Relaxed structures: Al2SeS

Biaxial strain was applied to Al2SeS in the (0001) plane. Positive strain is tensile. The atoms and the rest of the lattice relaxed, so that the only stress is the imposed one.

Al2SeS (P-6m2), relaxed in vdW-DF (SIESTA):
{"group": "P-6m2", "cell": {"a": 3.758, "c": 16.771}, "sites": [["Al", "2g", 0, 0, 0.4224], ["Al", "2i", "2/3", "1/3", 0.0778], ["S", "2g", 0, 0, 0.1383], ["Se", "2i", "2/3", "1/3", 0.3504]]}

Al2SeS (P-6m2), -0.75% biaxial strain in the (0001) plane, relaxed in PBE+D3(BJ) (VASP):
{"group": "P-6m2", "cell": {"a": 3.61, "c": 16.086}, "sites": [["Al", "2g", 0, 0, 0.4203], ["Al", "2i", "2/3", "1/3", 0.0799], ["S", "2g", 0, 0, 0.1445], ["Se", "2i", "2/3", "1/3", 0.3438]]}

Al2SeS (P-6m2), -0.75% biaxial strain in the (0001) plane, relaxed in r2SCAN+rVV10 (VASP):
{"group": "P-6m2", "cell": {"a": 3.625, "c": 16.243}, "sites": [["Al", "2g", 0, 0, 0.4206], ["Al", "2i", "2/3", "1/3", 0.0796], ["S", "2g", 0, 0, 0.1421], ["Se", "2i", "2/3", "1/3", 0.3467]]}

Al2SeS (P-6m2), -1.5% biaxial strain in the (0001) plane, relaxed in PBE+D3(BJ) (VASP):
{"group": "P-6m2", "cell": {"a": 3.583, "c": 16.144}, "sites": [["Al", "2g", 0, 0, 0.4205], ["Al", "2i", "2/3", "1/3", 0.0797], ["S", "2g", 0, 0, 0.1449], ["Se", "2i", "2/3", "1/3", 0.3436]]}

Al2SeS (P-6m2), -1.5% biaxial strain in the (0001) plane, relaxed in r2SCAN+rVV10 (VASP):
{"group": "P-6m2", "cell": {"a": 3.598, "c": 16.308}, "sites": [["Al", "2g", 0, 0, 0.4209], ["Al", "2i", "2/3", "1/3", 0.0793], ["S", "2g", 0, 0, 0.1424], ["Se", "2i", "2/3", "1/3", 0.3465]]}

Al2SeS (P-6m2), -2.25% biaxial strain in the (0001) plane, relaxed in PBE+D3(BJ) (VASP):
{"group": "P-6m2", "cell": {"a": 3.555, "c": 16.2}, "sites": [["Al", "2g", 0, 0, 0.4208], ["Al", "2i", "2/3", "1/3", 0.0794], ["S", "2g", 0, 0, 0.1452], ["Se", "2i", "2/3", "1/3", 0.3433]]}

Al2SeS (P-6m2), -2.25% biaxial strain in the (0001) plane, relaxed in r2SCAN+rVV10 (VASP):
{"group": "P-6m2", "cell": {"a": 3.57, "c": 16.371}, "sites": [["Al", "2g", 0, 0, 0.4212], ["Al", "2i", "2/3", "1/3", 0.079], ["S", "2g", 0, 0, 0.1427], ["Se", "2i", "2/3", "1/3", 0.3463]]}

Al2SeS (P-6m2), -2.25% biaxial strain in the (0001) plane, relaxed in vdW-DF (SIESTA):
{"group": "P-6m2", "cell": {"a": 3.674, "c": 16.937}, "sites": [["Al", "2g", 0, 0, 0.4232], ["Al", "2i", "2/3", "1/3", 0.0771], ["S", "2g", 0, 0, 0.1392], ["Se", "2i", "2/3", "1/3", 0.3497]]}

Al2SeS (P-6m2), -2.25% biaxial strain in the (0001) plane, other dimensions held, relaxed in PBE+D3(BJ) (VASP):
{"group": "P-6m2", "cell": {"a": 3.555, "c": 16.03}, "sites": [["Al", "2g", 0, 0, 0.4201], ["Al", "2i", "2/3", "1/3", 0.0801], ["S", "2g", 0, 0, 0.1464], ["Se", "2i", "2/3", "1/3", 0.342]]}

Al2SeS (P-6m2), -2.25% biaxial strain in the (0001) plane, other dimensions held, relaxed in r2SCAN+rVV10 (VASP):
{"group": "P-6m2", "cell": {"a": 3.57, "c": 16.175}, "sites": [["Al", "2g", 0, 0, 0.4204], ["Al", "2i", "2/3", "1/3", 0.0798], ["S", "2g", 0, 0, 0.1441], ["Se", "2i", "2/3", "1/3", 0.3448]]}
